Relaxed structures: In2PAs

Biaxial strain was applied to In2PAs in the (0001) plane. Positive strain is tensile. Indices refer to the conventional cell of the ordered crystal (R3m). On the cubic axes of the simpler crystal in which P and As aren't told apart, (0001) is of the type {111}. The atoms and the rest of the lattice relaxed, so that the only stress is the imposed one.

In2PAs (R3m), -2% biaxial strain in the (0001) plane, relaxed in PBEsol (GPAW):
{"group": "R3m", "cell": {"a": 4.139, "c": 20.952}, "sites": [["As", "3a", 0, 0, 0.5014], ["In", "3a", 0, 0, 0.1216], ["In", "3a", 0, 0, 0.6265], ["P", "3a", 0, 0, 0.0005]]}

In2PAs (R3m), -1% biaxial strain in the (0001) plane, relaxed in PBEsol (GPAW):
{"group": "R3m", "cell": {"a": 4.181, "c": 20.82}, "sites": [["As", "3a", 0, 0, 0.4991], ["In", "3a", 0, 0, 0.3731], ["In", "3a", 0, 0, 0.8779], ["P", "3a", 0, 0, 0.9999]]}

In2PAs (R3m), +1% biaxial strain in the (0001) plane, relaxed in PBEsol (GPAW):
{"group": "R3m", "cell": {"a": 4.265, "c": 20.565}, "sites": [["As", "3a", 0, 0, 0.4999], ["In", "3a", 0, 0, 0.1231], ["In", "3a", 0, 0, 0.6278], ["P", "3a", 0, 0, 0.9992]]}

In2PAs (R3m), +2% biaxial strain in the (0001) plane, relaxed in PBEsol (GPAW):
{"group": "R3m", "cell": {"a": 4.308, "c": 20.443}, "sites": [["As", "3a", 0, 0, 0.5006], ["In", "3a", 0, 0, 0.3718], ["In", "3a", 0, 0, 0.8764], ["P", "3a", 0, 0, 0.0012]]}

In2PAs (R3m), +2% biaxial strain in the (0001) plane, other dimensions held, relaxed in PBEsol (GPAW):
{"group": "R3m", "cell": {"a": 4.308, "c": 20.692}, "sites": [["As", "3a", 0, 0, 0.5003], ["In", "3a", 0, 0, 0.3722], ["In", "3a", 0, 0, 0.8768], ["P", "3a", 0, 0, 0.0008]]}
